Relaxed structures: PtS2

The amount of V in PtS2 was varied, by putting it in place of one Pt atom in cells of 27, 18 and 12 atoms. In each cell the atoms and the lattice relaxed.

V substituting for Pt in PtS2 (P-3m1), 11.1% V, spin-polarized, relaxed in r2SCAN+D3(BJ):
{"group": "R-3m", "cell": {"a": 10.624, "c": 15.261}, "sites": [["Pt", "6c", 0, 0, 0.3316], ["Pt", "18f", 0, 0.3329, 0], ["S", "18h", 0.1102, 0.5551, 0.9186], ["S", "18h", 0.1109, 0.2217, 0.5874], ["S", "18h", 0.1109, 0.5554, 0.5846], ["V", "3a", 0, 0, 0]]}

V substituting for Pt in PtS2 (P-3m1), 11.1% V, spin-polarized, relaxed in rVV10:
{"group": "R-3m", "cell": {"a": 10.815, "c": 15.322}, "sites": [["Pt", "6c", 0, 0, 0.3319], ["Pt", "18f", 0, 0.3325, 0], ["S", "18h", 0.1101, 0.2201, 0.9169], ["S", "18h", 0.1103, 0.5552, 0.9176], ["S", "18h", 0.111, 0.2221, 0.586], ["V", "3a", 0, 0, 0]]}

V substituting for Pt in PtS2 (P-3m1), 16.7% V, spin-polarized, relaxed in r2SCAN+D3(BJ) (doubtful):
{"group": "P-31m", "cell": {"a": 6.12, "c": 10.159}, "sites": [["Pt", "1b", 0, 0, 0.5], ["Pt", "2c", "1/3", "2/3", 0], ["Pt", "2d", "1/3", "2/3", 0.5], ["S", "6k", 0, 0.333, 0.6212], ["S", "6k", 0, 0.3345, 0.1237], ["V", "1a", 0, 0, 0]]}

V substituting for Pt in PtS2 (P-3m1), 16.7% V, spin-polarized, relaxed in rVV10:
{"group": "P-31m", "cell": {"a": 6.225, "c": 10.223}, "sites": [["Pt", "1b", 0, 0, 0.5], ["Pt", "2c", "1/3", "2/3", 0], ["Pt", "2d", "1/3", "2/3", 0.5], ["S", "6k", 0, 0.3313, 0.1251], ["S", "6k", 0, 0.333, 0.6229], ["V", "1a", 0, 0, 0]]}

V substituting for Pt in PtS2 (P-3m1), 25% V, spin-polarized, relaxed in r2SCAN+D3(BJ) (doubtful):
{"group": "C2/m", "cell": {"a": 10.178, "b": 7.041, "c": 7.924, "beta": 129.74}, "sites": [["Pt", "2b", 0, 0.5, 0], ["Pt", "4f", 0.25, 0.25, 0.5], ["S", "4i", 0.0432, 0, 0.3334], ["S", "4i", 0.0466, 0.5, 0.3342], ["S", "8j", 0.2081, 0.2504, 0.1659], ["V", "2a", 0, 0, 0]]}

V substituting for Pt in PtS2 (P-3m1), 25% V, spin-polarized, relaxed in rVV10:
{"group": "C2/m", "cell": {"a": 10.252, "b": 7.166, "c": 8.031, "beta": 129.52}, "sites": [["Pt", "2b", 0, 0.5, 0], ["Pt", "4f", 0.25, 0.25, 0.5], ["S", "4i", 0.0404, 0, 0.3306], ["S", "4i", 0.045, 0.5, 0.3342], ["S", "8j", 0.2085, 0.2485, 0.1646], ["V", "2a", 0, 0, 0]]}
